Relaxed structures: MgAg2TiSe4

One point defect at a time was put into MgAg2TiSe4: Ti-on-Mg antisite; Ag-on-Ti antisite; Se vacancy. The perfect cell has 32 atoms. Its lattice was held, and the atoms relaxed.

MgAg2TiSe4 (I-4), relaxed in r2SCAN:
{"group": "I-4", "cell": {"a": 6.014, "c": 11.531}, "sites": [["Ag", "2a", 0, 0, 0], ["Ag", "2c", 0, 0.5, 0.25], ["Mg", "2b", 0, 0, 0.5], ["Se", "8g", 0.2254, 0.2628, 0.6305], ["Ti", "2d", 0, 0.5, 0.75]]}

MgAg2TiSe4 (I-4), relaxed in r2SCAN+rVV10:
{"group": "I-4", "cell": {"a": 5.986, "c": 11.458}, "sites": [["Ag", "2a", 0, 0, 0], ["Ag", "2c", 0, 0.5, 0.25], ["Mg", "2b", 0, 0, 0.5], ["Se", "8g", 0.2267, 0.2624, 0.6303], ["Ti", "2d", 0, 0.5, 0.75]]}

A neutral Ti-on-Mg antisite in MgAg2TiSe4 (I-4), 32-atom cell, spin-polarized, relaxed in r2SCAN:
{"group": "I-4", "cell": {"a": 8.506, "c": 23.062}, "sites": [["Ag", "4e", 0, 0, 0.2472], ["Ag", "4f", 0, 0.5, 0.5], ["Ag", "8g", 0.2452, 0.2513, 0.3755], ["Mg", "2a", 0, 0, 0], ["Mg", "2c", 0, 0.5, 0.25], ["Mg", "2d", 0, 0.5, 0.75], ["Se", "8g", 0.0166, 0.7419, 0.8166], ["Se", "8g", 0.0175, 0.2421, 0.5644], ["Se", "8g", 0.0188, 0.2442, 0.065], ["Se", "8g", 0.0201, 0.7461, 0.314], ["Ti", "2b", 0, 0, 0.5], ["Ti", "8g", 0.2493, 0.7502, 0.375]]}

A neutral Ti-on-Mg antisite in MgAg2TiSe4 (I-4), 32-atom cell, spin-polarized, relaxed in PBEsol:
{"group": "I-4", "cell": {"a": 8.373, "c": 23.063}, "sites": [["Ag", "4e", 0, 0, 0.2424], ["Ag", "4f", 0, 0.5, 0.5025], ["Ag", "8g", 0.2364, 0.2559, 0.375], ["Mg", "2a", 0, 0, 0], ["Mg", "2c", 0, 0.5, 0.25], ["Mg", "2d", 0, 0.5, 0.75], ["Se", "8g", 0.0099, 0.2376, 0.5635], ["Se", "8g", 0.0108, 0.7409, 0.8195], ["Se", "8g", 0.0175, 0.2499, 0.0643], ["Se", "8g", 0.0215, 0.7535, 0.3121], ["Ti", "2b", 0, 0, 0.5], ["Ti", "8g", 0.2479, 0.7515, 0.3757]]}

A neutral Ti-on-Mg antisite in MgAg2TiSe4 (I-4), 32-atom cell, spin-polarized, relaxed in r2SCAN+rVV10:
{"group": "I-4", "cell": {"a": 8.466, "c": 22.916}, "sites": [["Ag", "4e", 0, 0, 0.2464], ["Ag", "4f", 0, 0.5, 0.5003], ["Ag", "8g", 0.2438, 0.2521, 0.3755], ["Mg", "2a", 0, 0, 0], ["Mg", "2c", 0, 0.5, 0.25], ["Mg", "2d", 0, 0.5, 0.75], ["Se", "8g", 0.0151, 0.7416, 0.817], ["Se", "8g", 0.0162, 0.2423, 0.5644], ["Se", "8g", 0.0185, 0.2449, 0.0648], ["Se", "8g", 0.0197, 0.7473, 0.3135], ["Ti", "2b", 0, 0, 0.5], ["Ti", "8g", 0.249, 0.7505, 0.375]]}

A neutral Ag-on-Ti antisite in MgAg2TiSe4 (I-4), 32-atom cell, relaxed in r2SCAN:
{"group": "I-4", "cell": {"a": 8.506, "c": 23.062}, "sites": [["Ag", "2c", 0, 0.5, 0.25], ["Ag", "4e", 0, 0, 0.2553], ["Ag", "4f", 0, 0.5, 0.0041], ["Ag", "8g", 0.2419, 0.2518, 0.6227], ["Mg", "8g", 0.2472, 0.2495, 0.3728], ["Se", "8g", 0.0031, 0.7452, 0.3128], ["Se", "8g", 0.004, 0.2666, 0.809], ["Se", "8g", 0.0058, 0.771, 0.0612], ["Se", "8g", 0.0108, 0.7647, 0.5578], ["Ti", "2a", 0, 0, 0], ["Ti", "2b", 0, 0, 0.5], ["Ti", "2d", 0, 0.5, 0.75]]}

A neutral Ag-on-Ti antisite in MgAg2TiSe4 (I-4), 32-atom cell, relaxed in PBEsol:
{"group": "I-4", "cell": {"a": 8.373, "c": 23.063}, "sites": [["Ag", "2c", 0, 0.5, 0.25], ["Ag", "4e", 0, 0, 0.2548], ["Ag", "4f", 0, 0.5, 0.0039], ["Ag", "8g", 0.242, 0.2555, 0.6223], ["Mg", "8g", 0.2451, 0.2493, 0.3722], ["Se", "8g", 0.0017, 0.2631, 0.8085], ["Se", "8g", 0.0033, 0.7683, 0.061], ["Se", "8g", 0.0084, 0.7617, 0.5576], ["Se", "8g", 0.0093, 0.7455, 0.3124], ["Ti", "2a", 0, 0, 0], ["Ti", "2b", 0, 0, 0.5], ["Ti", "2d", 0, 0.5, 0.75]]}

A neutral Ag-on-Ti antisite in MgAg2TiSe4 (I-4), 32-atom cell, relaxed in r2SCAN+rVV10:
{"group": "I-4", "cell": {"a": 8.466, "c": 22.916}, "sites": [["Ag", "2c", 0, 0.5, 0.25], ["Ag", "4e", 0, 0, 0.2547], ["Ag", "4f", 0, 0.5, 0.0044], ["Ag", "8g", 0.2408, 0.2523, 0.6218], ["Mg", "8g", 0.2467, 0.2503, 0.3721], ["Se", "8g", 0.0028, 0.2658, 0.8092], ["Se", "8g", 0.0051, 0.7455, 0.3127], ["Se", "8g", 0.0057, 0.7704, 0.0614], ["Se", "8g", 0.0127, 0.7637, 0.5577], ["Ti", "2a", 0, 0, 0], ["Ti", "2b", 0, 0, 0.5], ["Ti", "2d", 0, 0.5, 0.75]]}

A neutral Se vacancy in MgAg2TiSe4 (I-4), 32-atom cell, relaxed in r2SCAN:
31
Lattice="-6.0143 -6.0143 0 -6.0143 6.0143 0 -6.0143 0 -11.531" pbc="T T T"
Mg -9.043 -3.055 -11.453
Ag -12.026 -0.131 -11.48
Se -10.597 4.263 -10.155
Se -7.41 1.599 -10.07
Se -13.456 1.552 -9.961
Se -10.597 -1.695 -9.856
Ti -12.088 -3.092 -8.554
Ag -15.073 -0.173 -8.613
Ti -12.007 2.974 -8.649
Ag -9.065 0.142 -8.516
Se -7.349 -1.591 -7.285
Se -10.736 -4.585 -7.222
Se -13.491 -1.733 -7.105
Se -10.64 1.755 -7.073
Ag -9.061 -3.032 -5.847
Mg -12.041 -0.026 -5.792
Mg -5.909 -0.251 -5.565
Ag -9.569 3.819 -5.271
Se -7.638 1.335 -4.375
Se -7.809 -4.862 -4.322
Se -10.439 -1.373 -4.269
Ag -5.315 -2.051 -3.237
Ag -6.034 2.932 -2.958
Ti -3.081 -0.22 -2.931
Ti -8.993 0.023 -2.928
Se -7.535 -1.5 -1.693
Se -10.381 1.591 -1.685
Se -4.388 1.269 -1.582
Se -7.662 4.526 -1.504
Mg -8.949 -3.085 -0.149
Ag -11.89 0.054 -0.14

A neutral Se vacancy in MgAg2TiSe4 (I-4), 32-atom cell, relaxed in PBEsol:
31
Lattice="-5.9204 -5.9204 0 -5.9204 5.9204 0 -5.9204 0 -11.5317" pbc="T T T"
Ag -11.835 -0.119 -11.473
Mg -8.897 -2.973 -11.432
Se -10.439 4.234 -10.17
Se -7.283 1.557 -10.089
Se -13.249 1.494 -9.941
Se -10.432 -1.601 -9.823
Ag -14.857 -0.173 -8.613
Ti -11.819 2.94 -8.645
Ti -11.91 -3.032 -8.548
Ag -8.902 0.184 -8.513
Se -7.265 -1.546 -7.284
Se -10.566 -4.525 -7.223
Se -13.346 -1.717 -7.098
Se -10.441 1.749 -7.062
Ag -8.931 -2.985 -5.876
Mg -11.868 -0.027 -5.798
Mg -5.765 -0.313 -5.501
Ag -9.379 3.638 -5.247
Se -7.537 1.37 -4.393
Se -7.734 -4.768 -4.325
Se -10.268 -1.384 -4.269
Ag -5.228 -2.112 -3.221
Ag -5.94 2.883 -2.956
Ti -3.05 -0.272 -2.948
Ti -8.855 0.041 -2.936
Se -7.363 -1.451 -1.717
Se -10.245 1.615 -1.701
Se -4.357 1.222 -1.609
Se -7.484 4.472 -1.503
Mg -8.811 -3.031 -0.183
Ag -11.683 0.084 -0.153

A neutral Se vacancy in MgAg2TiSe4 (I-4), 32-atom cell, relaxed in r2SCAN+rVV10:
31
Lattice="-5.9862 -5.9862 0 -5.9862 5.9862 0 -5.9862 0 -11.4578" pbc="T T T"
Mg -9.008 -3.037 -11.374
Ag -11.979 -0.142 -11.399
Se -10.548 4.242 -10.113
Se -7.374 1.59 -10.015
Se -13.403 1.532 -9.893
Se -10.544 -1.674 -9.775
Ag -15.017 -0.185 -8.558
Ti -11.952 2.962 -8.597
Ti -12.036 -3.078 -8.488
Ag -9.02 0.162 -8.453
Se -10.685 -4.574 -7.163
Se -7.321 -1.575 -7.242
Se -13.436 -1.716 -7.04
Se -10.576 1.767 -7.014
Ag -8.999 -3.038 -5.808
Mg -11.984 -0.006 -5.745
Mg -5.873 -0.273 -5.502
Ag -9.509 3.8 -5.227
Se -7.625 1.341 -4.379
Se -7.705 -4.771 -4.234
Se -10.391 -1.381 -4.248
Ag -5.298 -2.085 -3.218
Ag -6.019 2.907 -2.952
Ti -3.051 -0.219 -2.942
Ti -8.959 0.028 -2.917
Se -7.496 -1.494 -1.693
Se -10.351 1.606 -1.688
Se -4.385 1.239 -1.591
Se -7.623 4.501 -1.497
Mg -8.912 -3.085 -0.175
Ag -11.834 0.057 -0.155
